Relaxed structures: In2PAs

One point defect at a time was put into In2PAs: In-on-P antisite (site 2 of 3); As vacancy (site 1 of 3). The perfect cell has 24 atoms. Its lattice was held, and the atoms relaxed.

A neutral In-on-P antisite (site 2 of 3) in In2PAs (Pm), 24-atom cell, relaxed in r2SCAN (VASP):
24
Lattice="4.2478 -7.3546 -0.0008 4.2478 7.3546 0.0008 -4.2478 -0.0078 10.3948" pbc="T T T"
In 2.124 -3.628 0.036
In 4.258 -0.061 0.021
In 4.238 7.294 0.022
In 2.124 3.782 0.179
As 2.124 1.222 0.808
P 4.213 -2.436 0.944
As 6.372 1.226 0.879
P 4.282 4.919 0.945
In 2.124 1.155 3.381
In 0.014 -2.404 3.474
In 4.233 -2.404 3.474
In 6.372 1.181 3.514
P 2.124 -1.212 4.272
As 0.043 2.447 4.29
As 4.205 2.447 4.29
P 2.124 6.104 4.314
In 2.124 -1.174 6.769
In 0.126 2.436 6.887
In 4.122 2.436 6.887
In 2.124 6.073 6.864
As 0.001 -0.036 7.782
As 4.247 -0.036 7.782
P 2.124 3.702 7.847
In 2.124 -3.685 7.897

A neutral In-on-P antisite (site 2 of 3) in In2PAs (Pm), 24-atom cell, relaxed in PBEsol (VASP):
24
Lattice="4.232 -7.3266 0 4.232 7.3266 0 -4.232 -0.0089 10.3536" pbc="T T T"
In 2.116 -3.614 0.04
In 4.247 -0.064 0.023
In 4.218 7.263 0.023
In 2.116 3.772 0.176
As 2.116 1.222 0.791
P 4.199 -2.43 0.937
As 6.348 1.223 0.884
P 4.265 4.897 0.937
In 2.116 1.15 3.361
In 2.116 -6.15 3.511
In 0.012 -2.393 3.46
In 4.22 -2.393 3.46
P 2.116 -1.208 4.248
As 0.045 2.44 4.277
As 4.187 2.44 4.277
P 2.116 6.08 4.294
In 2.116 -1.173 6.737
In 2.116 6.05 6.832
In 0.14 2.424 6.866
In 4.092 2.424 6.866
As 0.002 -0.039 7.753
As 4.23 -0.039 7.753
P 2.116 3.697 7.825
In 2.116 -3.679 7.853

A neutral As vacancy (site 1 of 3) in In2PAs (Pm), 24-atom cell, relaxed in r2SCAN (VASP):
23
Lattice="4.2478 -7.3546 -0.0008 4.2478 7.3546 0.0008 -4.2478 -0.0078 10.3948" pbc="T T T"
In 4.248 -0.017 0.05
In 2.128 -3.691 0.066
In 2.119 3.664 0.067
As 2.002 1.126 0.787
As 6.494 1.126 0.787
P 4.248 4.899 0.84
P 4.248 -2.456 0.883
In 4.248 -2.394 3.444
In 2.181 -6.219 3.455
In 0 -2.354 3.468
In 2.067 1.135 3.456
As 4.248 2.439 4.264
P 2.154 -1.239 4.423
As 0 2.479 4.368
P 2.094 6.115 4.424
In 0 -4.584 6.872
In 0 2.463 7.004
In 2.289 -1.172 7.058
In 1.959 6.182 7.059
As 0 -0.039 7.808
P 2.149 -3.649 7.864
P 2.099 3.705 7.865
In 4.248 -0.22 9.874

A neutral As vacancy (site 1 of 3) in In2PAs (Pm), 24-atom cell, relaxed in PBEsol (VASP):
23
Lattice="4.232 -7.3266 0 4.232 7.3266 0 -4.232 -0.0089 10.3536" pbc="T T T"
In 2.118 -3.674 0.073
In 4.232 -0.008 0.06
In 2.115 3.652 0.073
As 1.976 1.116 0.776
As 6.488 1.116 0.776
P 4.232 4.893 0.836
P 4.232 -2.442 0.878
In 2.177 -6.198 3.44
In 4.232 -2.381 3.427
In 2.055 1.129 3.44
In 0 -2.34 3.46
As 4.232 2.428 4.237
P 2.148 -1.234 4.411
As 0 2.474 4.354
P 2.084 6.092 4.411
In 0 -4.589 6.852
In 2.282 -1.173 7.031
In 0 2.457 6.985
In 1.95 6.154 7.031
P 2.141 -3.634 7.84
As 0 -0.041 7.783
P 2.091 3.693 7.84
In 4.232 -0.229 9.791
